Relaxed structures: IrSn

The amount of Mn in IrSn was varied, by putting it in place of one Ir atom in cells of 36, 24 and 12 atoms. In each cell the atoms and the lattice relaxed.

IrSn (P63/mmc), relaxed in AM05 (VASP):
{"group": "P6_3/mmc", "cell": {"a": 3.969, "c": 5.589}, "sites": [["Ir", "2a", 0, 0, 0], ["Sn", "2c", "1/3", "2/3", 0.25]]}

IrSn (P63/mmc), relaxed in rSCAN (VASP):
{"group": "P6_3/mmc", "cell": {"a": 3.979, "c": 5.648}, "sites": [["Ir", "2a", 0, 0, 0], ["Sn", "2c", "1/3", "2/3", 0.25]]}

IrSn (P63/mmc), relaxed in SCAN+rVV10 (VASP):
{"group": "P6_3/mmc", "cell": {"a": 3.981, "c": 5.491}, "sites": [["Ir", "2a", 0, 0, 0], ["Sn", "2c", "1/3", "2/3", 0.25]]}

IrSn (P63/mmc), relaxed in HSE12s (our DFT code):
{"group": "P6_3/mmc", "cell": {"a": 3.949, "c": 5.649}, "sites": [["Ir", "2a", 0, 0, 0], ["Sn", "2c", "1/3", "2/3", 0.25]]}

Mn substituting for Ir in IrSn (P63/mmc), 5.56% Mn, spin-polarized, relaxed in r2SCAN (our DFT code):
{"group": "R-3m", "cell": {"a": 12.033, "c": 16.824}, "sites": [["Ir", "3b", 0, 0, 0.5], ["Ir", "6c", 0, 0, 0.1602], ["Ir", "6c", 0, 0, 0.3299], ["Ir", "18f", 0, 0.3304, 0], ["Ir", "18g", 0, 0.3276, 0.5], ["Mn", "3a", 0, 0, 0], ["Sn", "18h", 0.103, 0.5515, 0.5776], ["Sn", "18h", 0.1097, 0.5549, 0.9167], ["Sn", "18h", 0.1099, 0.2197, 0.586]]}

Mn substituting for Ir in IrSn (P63/mmc), 5.56% Mn, spin-polarized, relaxed in PBEsol (our DFT code):
{"group": "R-3m", "cell": {"a": 11.993, "c": 16.69}, "sites": [["Ir", "3b", 0, 0, 0.5], ["Ir", "6c", 0, 0, 0.1606], ["Ir", "6c", 0, 0, 0.3312], ["Ir", "18f", 0, 0.332, 0], ["Ir", "18g", 0, 0.3298, 0.5], ["Mn", "3a", 0, 0, 0], ["Sn", "18h", 0.106, 0.553, 0.5804], ["Sn", "18h", 0.1104, 0.2208, 0.5849], ["Sn", "18h", 0.111, 0.5555, 0.9163]]}

Mn substituting for Ir in IrSn (P63/mmc), 8.33% Mn, spin-polarized, relaxed in r2SCAN (our DFT code):
{"group": "P-31m", "cell": {"a": 6.973, "c": 11.184}, "sites": [["Ir", "1b", 0, 0, 0.5], ["Ir", "2c", "1/3", "2/3", 0], ["Ir", "2d", "1/3", "2/3", 0.5], ["Ir", "2e", 0, 0, 0.2401], ["Ir", "4h", "1/3", "2/3", 0.2533], ["Mn", "1a", 0, 0, 0], ["Sn", "6k", 0, 0.3302, 0.624], ["Sn", "6k", 0, 0.3463, 0.1306]]}

Mn substituting for Ir in IrSn (P63/mmc), 8.33% Mn, spin-polarized, relaxed in PBEsol (our DFT code):
{"group": "P-31m", "cell": {"a": 6.937, "c": 11.095}, "sites": [["Ir", "1b", 0, 0, 0.5], ["Ir", "2c", "1/3", "2/3", 0], ["Ir", "2d", "1/3", "2/3", 0.5], ["Ir", "2e", 0, 0, 0.2416], ["Ir", "4h", "1/3", "2/3", 0.2516], ["Mn", "1a", 0, 0, 0], ["Sn", "6k", 0, 0.3312, 0.6249], ["Sn", "6k", 0, 0.3402, 0.1273]]}

Mn substituting for Ir in IrSn (P63/mmc), 16.7% Mn, spin-polarized, relaxed in r2SCAN (our DFT code):
{"group": "R-3", "cell": {"a": 7.037, "c": 16.625}, "sites": [["Ir", "3b", 0, 0, 0.5], ["Ir", "6c", 0, 0, 0.1572], ["Ir", "6c", 0, 0, 0.333], ["Mn", "3a", 0, 0, 0], ["Sn", "18f", 0.0048, 0.3506, 0.9132]]}

Mn substituting for Ir in IrSn (P63/mmc), 16.7% Mn, spin-polarized, relaxed in PBEsol (our DFT code):
{"group": "R-3", "cell": {"a": 6.991, "c": 16.466}, "sites": [["Ir", "3b", 0, 0, 0.5], ["Ir", "6c", 0, 0, 0.1587], ["Ir", "6c", 0, 0, 0.3329], ["Mn", "3a", 0, 0, 0], ["Sn", "18f", 0.0035, 0.3442, 0.9148]]}

Mn substituting for Ir in IrSn (P63/mmc), 16.7% Mn, spin-polarized, relaxed in AM05 (VASP):
{"group": "R-3", "cell": {"a": 6.971, "c": 16.455}, "sites": [["Ir", "3b", 0, 0, 0.5], ["Ir", "6c", 0, 0, 0.1587], ["Ir", "6c", 0, 0, 0.3328], ["Mn", "3a", 0, 0, 0], ["Sn", "18f", 0.0035, 0.3446, 0.9147]]}

Mn substituting for Ir in IrSn (P63/mmc), 16.7% Mn, spin-polarized, relaxed in rSCAN (VASP):
{"group": "R-3", "cell": {"a": 7.021, "c": 16.653}, "sites": [["Ir", "3b", 0, 0, 0.5], ["Ir", "6c", 0, 0, 0.1571], ["Ir", "6c", 0, 0, 0.3328], ["Mn", "3a", 0, 0, 0], ["Sn", "18f", 0.0047, 0.3506, 0.9132]]}

Mn substituting for Ir in IrSn (P63/mmc), 16.7% Mn, spin-polarized, relaxed in SCAN+rVV10 (VASP):
{"group": "R-3", "cell": {"a": 6.998, "c": 16.307}, "sites": [["Ir", "3b", 0, 0, 0.5], ["Ir", "6c", 0, 0, 0.1577], ["Ir", "6c", 0, 0, 0.3335], ["Mn", "3a", 0, 0, 0], ["Sn", "18f", 0.0051, 0.3503, 0.913]]}

Mn substituting for Ir in IrSn (P63/mmc), 16.7% Mn, spin-polarized, relaxed in HSE06 (our DFT code):
{"group": "R-3", "cell": {"a": 7.025, "c": 16.656}, "sites": [["Ir", "3b", 0, 0, 0.5], ["Ir", "6c", 0, 0, 0.1567], ["Ir", "6c", 0, 0, 0.3327], ["Mn", "3a", 0, 0, 0], ["Sn", "18f", 0.0051, 0.3546, 0.9122]]}

Mn substituting for Ir in IrSn (P63/mmc), 16.7% Mn, spin-polarized, relaxed in HSE12s (our DFT code):
{"group": "R-3", "cell": {"a": 7.017, "c": 16.666}, "sites": [["Ir", "3b", 0, 0, 0.5], ["Ir", "6c", 0, 0, 0.1568], ["Ir", "6c", 0, 0, 0.3325], ["Mn", "3a", 0, 0, 0], ["Sn", "18f", 0.005, 0.3561, 0.9117]]}

Mn substituting for Ir in IrSn (P63/mmc), 16.7% Mn, spin-polarized, relaxed in LDA (SIESTA):
{"group": "R-3", "cell": {"a": 6.959, "c": 16.312}, "sites": [["Ir", "3b", 0, 0, 0.5], ["Ir", "6c", 0, 0, 0.1591], ["Ir", "6c", 0, 0, 0.3329], ["Mn", "3a", 0, 0, 0], ["Sn", "18f", 0.0033, 0.3419, 0.9155]]}
